Relaxed structures from a DFT study of Pb on Ga's site in GaAs (F-43m)

They can include metastable forms, forms that only their symmetry keeps from distorting, and reference structures, such as a clean host or a free molecule. Many lattices were held, and may come from another functional.

A supercell with the defect (32 As, 31 Ga and 1 Pb atoms, charge +1), relaxed in r2SCAN:
64
Lattice="0 11.3437 0 -11.3437 0 0 0 0 11.3437" pbc="T T T"
Ga -5.672 0.004 0
Pb 0 0.003 0
Ga -2.88 2.883 0.023
Ga -5.672 5.675 0
Ga 0 5.675 0
Ga -8.464 8.467 0.023
As -4.262 1.423 1.419
As -7.076 4.271 1.426
As -1.419 4.265 1.419
As -9.925 7.085 1.419
As -4.269 7.078 1.425
As -7.082 9.928 1.419
As -9.806 1.541 1.537
As -1.538 9.809 1.537
Ga -5.67 2.844 2.841
Ga -8.503 5.677 2.84
Ga -2.841 5.673 2.84
Ga -5.674 8.506 2.84
Ga -2.88 0.027 2.879
Ga -0.023 2.883 2.879
Ga -11.32 8.467 2.879
Ga -8.464 11.324 2.879
As -7.075 1.429 4.268
As -1.419 1.423 4.262
As -9.918 4.272 4.268
As -4.255 4.259 4.255
As -7.088 7.092 4.255
As -1.426 7.078 4.268
As -9.925 9.928 4.262
As -4.268 9.921 4.268
Ga -5.672 0.003 5.672
Ga 0 0.004 5.672
Ga -8.503 2.844 5.673
Ga -2.841 2.844 5.67
Ga -5.672 5.676 5.671
Ga 0 5.675 5.672
Ga -8.503 8.506 5.67
Ga -2.841 8.506 5.673
As -9.925 1.423 7.081
As -4.269 1.429 7.075
As -7.088 4.259 7.088
As -1.426 4.271 7.075
As -9.918 7.078 7.075
As -4.255 7.092 7.088
As -7.075 9.921 7.075
As -1.419 9.928 7.081
Ga -8.464 0.027 8.464
Ga -5.674 2.844 8.502
Ga -11.32 2.883 8.464
Ga -8.503 5.673 8.503
Ga -2.841 5.677 8.503
Ga -5.67 8.506 8.503
Ga -0.023 8.467 8.464
Ga -2.88 11.324 8.464
As -1.537 1.54 9.806
As -9.806 9.81 9.806
As -7.082 1.423 9.924
As -9.925 4.265 9.924
As -4.268 4.272 9.918
As -7.075 7.078 9.918
As -1.419 7.085 9.924
As -4.262 9.928 9.924
Ga -8.464 2.883 11.32
Ga -2.88 8.467 11.32

A supercell with the defect (108 As, 107 Ga and 1 Pb atoms, charge +1), relaxed in r2SCAN:
216
Lattice="0 17.0155 0 -17.0155 0 0 0 0 17.0155" pbc="T T T"
Ga -11.33 0 0
Ga -5.685 0 0
Pb 0 0 0
Ga -8.508 2.84 0
Ga -2.886 2.887 0.024
Ga -5.687 5.687 0.003
Ga 0 5.686 0
Ga -14.175 8.508 0
Ga -8.508 8.508 0
Ga -2.84 8.508 0
Ga -11.328 11.328 0.003
Ga 0 11.33 0
Ga -14.129 14.129 0.024
Ga -8.508 14.176 0
As -9.922 1.419 1.42
As -4.268 1.42 1.42
As -12.738 4.278 1.426
As -7.093 4.257 1.419
As -1.42 4.268 1.42
As -15.596 7.094 1.42
As -9.92 7.096 1.422
As -4.258 7.093 1.419
As -12.758 9.922 1.419
As -7.096 9.92 1.422
As -1.42 9.922 1.42
As -15.596 12.748 1.42
As -4.278 12.738 1.426
As -9.923 12.758 1.419
As -12.748 15.596 1.42
As -7.094 15.596 1.42
As -15.474 1.541 1.541
As -1.541 15.474 1.541
Ga -8.508 0 2.84
Ga -11.332 2.839 2.839
Ga -5.681 2.844 2.844
Ga -14.176 5.683 2.839
Ga -8.507 5.675 2.839
Ga -2.844 5.682 2.844
Ga -11.341 8.508 2.839
Ga -5.675 8.508 2.839
Ga 0 8.508 2.84
Ga -14.172 11.334 2.844
Ga -8.508 11.341 2.839
Ga -2.839 11.333 2.839
Ga -11.334 14.172 2.844
Ga -5.683 14.177 2.839
Ga -2.886 0.025 2.886
Ga -0.024 2.887 2.886
Ga -16.991 14.129 2.886
Ga -14.129 16.991 2.886
As -12.738 1.426 4.278
As -7.093 1.419 4.258
As -1.42 1.42 4.268
As -15.59 4.278 4.278
As -9.923 4.257 4.258
As -4.257 4.256 4.257
As -12.758 7.093 4.258
As -7.091 7.09 4.256
As -1.419 7.093 4.258
As -15.597 9.922 4.258
As -9.925 9.925 4.256
As -4.258 9.923 4.258
As -1.426 12.738 4.278
As -12.759 12.759 4.257
As -7.093 12.758 4.258
As -15.596 15.596 4.268
As -9.923 15.596 4.258
As -4.278 15.589 4.278
Ga -5.687 0.003 5.687
Ga 0 0 5.685
Ga -14.176 2.839 5.683
Ga -8.507 2.839 5.675
Ga -2.844 2.844 5.681
Ga -11.341 5.674 5.674
Ga -5.675 5.675 5.675
Ga -0.003 5.687 5.687
Ga -14.176 8.508 5.675
Ga -8.508 8.508 5.674
Ga -2.839 8.508 5.675
Ga -17.012 11.328 5.687
Ga -11.34 11.341 5.675
Ga -5.674 11.342 5.674
Ga -14.172 14.172 5.681
Ga -8.508 14.176 5.675
Ga -2.839 14.177 5.683
Ga -11.328 17.012 5.687
As -15.596 1.419 7.094
As -9.92 1.421 7.096
As -4.258 1.419 7.093
As -12.758 4.257 7.093
As -7.091 4.256 7.091
As -1.419 4.257 7.093
As -15.594 7.096 7.096
As -9.925 7.09 7.091
As -4.256 7.09 7.091
As -12.76 9.925 7.091
As -7.091 9.925 7.091
As -1.422 9.92 7.096
As -15.597 12.758 7.093
As -9.925 12.759 7.091
As -4.258 12.758 7.093
As -12.758 15.596 7.093
As -7.096 15.594 7.096
As -1.42 15.596 7.094
Ga -14.175 0 8.508
Ga -8.508 0 8.508
Ga -2.84 0 8.508
Ga -11.341 2.839 8.508
Ga -5.675 2.839 8.507
Ga 0 2.84 8.508
Ga -14.176 5.675 8.508
Ga -8.508 5.674 8.508
Ga -2.839 5.675 8.507
Ga -11.342 8.508 8.508
Ga -5.674 8.508 8.508
Ga 0 8.508 8.508
Ga -14.176 11.341 8.507
Ga -8.508 11.342 8.508
Ga -2.839 11.341 8.508
Ga -11.341 14.176 8.507
Ga -5.675 14.176 8.508
Ga 0 14.176 8.508
As -12.758 1.419 9.923
As -7.096 1.421 9.92
As -1.42 1.419 9.922
As -15.597 4.257 9.923
As -9.925 4.256 9.925
As -4.258 4.257 9.923
As -12.76 7.09 9.925
As -7.091 7.09 9.925
As -1.422 7.096 9.92
As -15.594 9.92 9.92
As -9.925 9.925 9.925
As -4.256 9.925 9.925
As -12.758 12.758 9.923
As -7.091 12.759 9.925
As -1.419 12.758 9.923
As -15.596 15.596 9.922
As -9.92 15.594 9.92
As -4.258 15.596 9.923
Ga -11.328 0.003 11.328
Ga 0 0 11.33
Ga -14.172 2.844 11.334
Ga -8.508 2.839 11.341
Ga -2.839 2.839 11.332
Ga -17.012 5.687 11.328
Ga -11.34 5.675 11.34
Ga -5.674 5.674 11.341
Ga -14.176 8.508 11.341
Ga -8.508 8.508 11.342
Ga -2.839 8.508 11.341
Ga -11.341 11.342 11.341
Ga -5.675 11.341 11.34
Ga -0.003 11.328 11.328
Ga -14.176 14.177 11.332
Ga -8.507 14.176 11.341
Ga -2.844 14.172 11.334
Ga -5.687 17.012 11.328
As -15.596 1.42 12.748
As -4.278 1.426 12.738
As -1.426 4.278 12.738
As -15.59 12.738 12.738
As -12.738 15.589 12.738
As -1.42 15.596 12.748
As -9.923 1.419 12.758
As -12.759 4.256 12.759
As -7.093 4.257 12.758
As -15.597 7.093 12.758
As -9.925 7.09 12.76
As -4.258 7.093 12.758
As -12.758 9.923 12.758
As -7.091 9.925 12.76
As -1.419 9.922 12.758
As -9.923 12.758 12.758
As -4.257 12.759 12.759
As -7.093 15.596 12.758
Ga -14.129 0.025 14.129
Ga -16.991 2.887 14.129
Ga -0.024 14.129 14.129
Ga -2.886 16.991 14.129
Ga -8.508 0 14.175
Ga -11.334 2.844 14.172
Ga -5.683 2.839 14.176
Ga -14.172 5.682 14.172
Ga -8.508 5.675 14.176
Ga -2.839 5.683 14.176
Ga -11.341 8.508 14.176
Ga -5.675 8.508 14.176
Ga 0 8.508 14.175
Ga -14.176 11.333 14.176
Ga -8.507 11.341 14.176
Ga -2.844 11.334 14.172
Ga -11.332 14.177 14.176
Ga -5.681 14.172 14.172
As -1.541 1.541 15.474
As -15.474 15.474 15.474
As -12.748 1.42 15.596
As -7.094 1.419 15.596
As -15.596 4.268 15.596
As -9.923 4.257 15.597
As -4.278 4.278 15.59
As -12.758 7.093 15.597
As -7.096 7.096 15.594
As -1.42 7.094 15.596
As -15.596 9.922 15.596
As -9.92 9.92 15.594
As -4.258 9.922 15.597
As -12.738 12.738 15.59
As -1.42 12.748 15.596
As -7.093 12.758 15.597
As -9.922 15.596 15.596
As -4.268 15.596 15.596
Ga -14.129 2.887 16.991
Ga -11.328 5.687 17.012
Ga -5.687 11.328 17.012
Ga -2.886 14.129 16.991

A supercell with the defect (32 As, 31 Ga and 1 Pb atoms, charge +1), relaxed in HSE06 with r2SCAN's correction to the forces for the k-mesh:
64
Lattice="0 11.3332 0 -11.3332 0 0 0 0 11.3332" pbc="T T T"
Ga -5.667 0 0
Ga -2.876 2.876 0.024
Ga -5.667 5.666 0.001
Ga 0 5.666 0
Ga -8.457 8.457 0.024
As -4.258 1.418 1.418
As -7.069 4.264 1.425
As -1.417 4.259 1.418
As -9.915 7.075 1.418
As -4.263 7.07 1.424
As -7.074 9.916 1.417
As -9.802 1.531 1.531
As -1.529 9.804 1.529
Ga -5.665 2.838 2.839
Ga -8.495 5.668 2.839
Ga -2.838 5.665 2.838
Ga -5.668 8.495 2.838
Ga -2.876 0.023 2.876
Ga -0.024 2.876 2.876
Ga -11.31 8.458 2.876
Ga -8.458 11.309 2.876
As -7.069 1.425 4.264
As -1.418 1.418 4.258
As -9.909 4.264 4.263
As -4.251 4.252 4.251
As -7.081 7.083 4.251
As -1.424 7.07 4.263
As -9.915 9.916 4.258
As -4.263 9.909 4.263
Ga -5.667 -0.001 5.667
Ga 0 0 5.667
Ga -8.496 2.837 5.669
Ga -2.839 2.838 5.665
Ga -5.667 5.667 5.667
Ga -0.001 5.666 5.667
Ga -8.496 8.495 5.665
Ga -2.838 8.495 5.668
As -9.915 1.418 7.075
As -4.264 1.425 7.069
As -7.082 4.252 7.082
As -1.425 4.264 7.069
As -9.909 7.07 7.069
As -4.251 7.082 7.081
As -7.069 9.909 7.069
As -1.417 9.916 7.075
Ga -8.457 0.023 8.457
Ga -5.669 2.837 8.496
Ga -11.311 2.876 8.458
Ga -8.496 5.664 8.496
Ga -2.839 5.668 8.495
Ga -5.665 8.495 8.496
Ga -0.024 8.457 8.458
Ga -2.876 11.309 8.458
As -1.531 1.531 9.802
As -9.802 9.802 9.802
As -7.075 1.418 9.915
As -9.915 4.258 9.915
As -4.263 4.264 9.909
As -7.069 7.07 9.909
As -1.418 7.075 9.915
As -4.258 9.916 9.915
Pb -11.332 0.001 11.332
Ga -8.458 2.876 11.311
Ga -2.876 8.458 11.31

A supercell with the defect (32 As, 31 Ga and 1 Pb atoms, charge +1), relaxed in PBEsol with r2SCAN's correction to the forces for the k-mesh:
64
Lattice="0 11.3667 0 -11.3667 0 0 0 0 11.3667" pbc="T T T"
Ga -5.684 0 0
Ga -2.885 2.884 0.025
Ga -5.684 5.682 0
Ga 0 5.683 0
Ga -8.482 8.482 0.025
Pb -0.001 11.365 0.001
As -4.271 1.423 1.422
As -7.09 4.276 1.429
As -1.422 4.272 1.422
As -9.944 7.096 1.421
As -4.276 7.09 1.429
As -7.095 9.946 1.422
As -9.827 1.54 1.538
As -1.54 9.827 1.54
Ga -5.682 2.846 2.847
Ga -8.521 5.685 2.847
Ga -2.847 5.681 2.847
Ga -5.685 8.52 2.847
Ga -2.885 0.024 2.885
Ga -0.025 2.884 2.885
Ga -11.342 8.482 2.885
Ga -8.483 11.342 2.885
As -7.09 1.429 4.276
As -1.422 1.423 4.271
As -9.937 4.277 4.276
As -4.264 4.265 4.264
As -7.102 7.103 4.264
As -1.429 7.09 4.276
As -9.944 9.946 4.271
As -4.276 9.937 4.276
Ga -5.684 -0.001 5.684
Ga 0 0 5.684
Ga -8.52 2.846 5.685
Ga -2.847 2.846 5.682
Ga -5.684 5.684 5.684
Ga 0 5.682 5.684
Ga -8.521 8.52 5.682
Ga -2.846 8.52 5.685
As -9.944 1.423 7.095
As -4.276 1.429 7.09
As -7.102 4.265 7.102
As -1.429 4.276 7.09
As -9.937 7.091 7.09
As -4.264 7.103 7.102
As -7.09 9.938 7.09
As -1.421 9.945 7.095
Ga -8.483 0.025 8.483
Ga -5.685 2.846 8.52
Ga -11.342 2.884 8.483
Ga -8.52 5.681 8.52
Ga -2.847 5.685 8.521
Ga -5.682 8.52 8.521
Ga -0.025 8.482 8.483
Ga -2.885 11.342 8.483
As -1.538 1.54 9.827
As -9.827 9.828 9.827
As -7.095 1.423 9.944
As -9.944 4.272 9.944
As -4.276 4.277 9.937
As -7.09 7.091 9.937
As -1.421 7.096 9.944
As -4.271 9.946 9.944
Ga -8.483 2.884 11.342
Ga -2.885 8.482 11.342
